Crystal record: Er2CCl2 (P-3m1)

This crystal was derived from Gd2CCl2 (P-3m1) by replacing Gd by Sc, then replacing Sc by Er.

Method
The geometry is from rVV10 (our DFT code, 420 eV cutoff) under symmetry constraints. Values from the hybrid HSE06+D3(BJ) (our DFT code) and the machine-learned potential MACE-MPA-0+D3(BJ) follow a separate relaxation.

Computing times, on virtual CPUs of a shared AMD EPYC server
Method | k-points | One run
rVV10 (our DFT code) | 8×8×3 | 49 s on 1 CPU
mBEEF (VASP) | 8×8×3 | not given
r2SCAN+D3(BJ) (VASP) | 8×8×3 | not given
HISS (our DFT code) | 5×5×2 | 4.3 min on 1 CPU
HSE06+D3(BJ) (our DFT code) | 5×5×2 | 2.3 min on 1 CPU
MACE-MPA-0+D3(BJ) | n/a | under 1 s on 1 CPU
One run is the wall time to compute the 5-atom cell from scratch, at fixed geometry with those k-points, plus any analysis of its bands, orbitals and charges, which differs between methods. Semilocal runs correct the energies, forces and stresses of HISS (our DFT code) and HSE06+D3(BJ) (our DFT code) for a coarse k-mesh, and a single run's time leaves them out.

The formation energy's elemental references include diamond-cubic C. rVV10: Without U the 4f levels lie too near the Fermi level. HSE06+D3(BJ): An open 4f shell can settle in one of several states, which need not be the lowest. HSE06+D3(BJ) (our DFT code): In tests on layered crystals, this functional made a layer's own lattice about 1% too small, and put the layers about 3% too close. The HSE06+D3(BJ) k-mesh is coarse, which can put its gap about 0.05 eV off. The spins were started parallel, and another order may lie lower. The geometry comes from the rVV10 functional, which tends to make lattice constants too large, by up to about 3%.

Structure
The crystal is trigonal (P-3m1). Its primitive cell in extended XYZ format, in Å:
5
Lattice="3.6929 0 0 -1.8465 3.1982 0 0 0 9.1183" pbc="T T T"
C 0 0 0
Cl 0 2.132 6.03
Cl 1.846 1.066 3.089
Er 0 2.132 1.348
Er 1.846 1.066 7.771

Stability
At 0 K, MACE-MPA-0+D3(BJ) finds no imaginary vibration in a supercell of 80 atoms.

Properties
Property | rVV10 | HSE06+D3(BJ) | MACE-MPA-0+D3(BJ)
Band gap (eV) | 0.28 | 1.44 | n/a
Formation energy (eV/atom) | −1.661 | n/a | −1.734
Spin moment per atom (μB) | 1.20 | 1.20 | n/a
Volume per atom (Å³) | 21.54 | 20.48 | 21.61
Bulk modulus (GPa) | n/a | n/a | 36

The rVV10 gap is so narrow that the bands may be crossed or inverted.